Relaxed structures: VPdGe

In VPdGe, every V atom was replaced by Si, Hf or Ta. Each began in the structure of VPdGe, and the atoms and the lattice relaxed within its symmetry.

VPdGe (P4/nmm), unstable to distortion according to a learned potential, relaxed in PBE (VASP):
{"group": "P4/nmm", "origin": 2, "cell": {"a": 3.703, "c": 6.646}, "sites": [["Ge", "2c", 0.25, 0.25, 0.71], ["Pd", "2c", 0.25, 0.25, 0.3186], ["V", "2a", 0.25, 0.75, 0]]}

SiPdGe (P4/nmm), unstable to distortion according to a learned potential, relaxed in r2SCAN (VASP):
{"group": "P4/nmm", "origin": 2, "cell": {"a": 3.666, "c": 7.293}, "sites": [["Ge", "2c", 0.25, 0.25, 0.5959], ["Pd", "2c", 0.25, 0.25, 0.228], ["Si", "2a", 0.25, 0.75, 0]]}

SiPdGe (P4/nmm), unstable to distortion according to a learned potential, relaxed in PBE (VASP):
{"group": "P4/nmm", "origin": 2, "cell": {"a": 3.684, "c": 7.357}, "sites": [["Ge", "2c", 0.25, 0.25, 0.6026], ["Pd", "2c", 0.25, 0.25, 0.2313], ["Si", "2a", 0.25, 0.75, 0]]}

HfPdGe (P4/nmm), unstable to distortion according to a learned potential, relaxed in PBE (VASP):
{"group": "P4/nmm", "origin": 2, "cell": {"a": 4.065, "c": 6.723}, "sites": [["Ge", "2c", 0.25, 0.25, 0.6866], ["Hf", "2a", 0.25, 0.75, 0], ["Pd", "2c", 0.25, 0.25, 0.3081]]}

TaPdGe (P4/nmm), held on the lattice of VPdGe, relaxed in r2SCAN (VASP):
{"group": "P4/nmm", "origin": 2, "cell": {"a": 3.669, "c": 6.62}, "sites": [["Ge", "2c", 0.25, 0.25, 0.6907], ["Pd", "2c", 0.25, 0.25, 0.3231], ["Ta", "2a", 0.25, 0.75, 0]]}

TaPdGe (P4/nmm), held on the lattice of VPdGe, relaxed in PBE (VASP):
{"group": "P4/nmm", "origin": 2, "cell": {"a": 3.703, "c": 6.646}, "sites": [["Ge", "2c", 0.25, 0.25, 0.6894], ["Pd", "2c", 0.25, 0.25, 0.3209], ["Ta", "2a", 0.25, 0.75, 0]]}
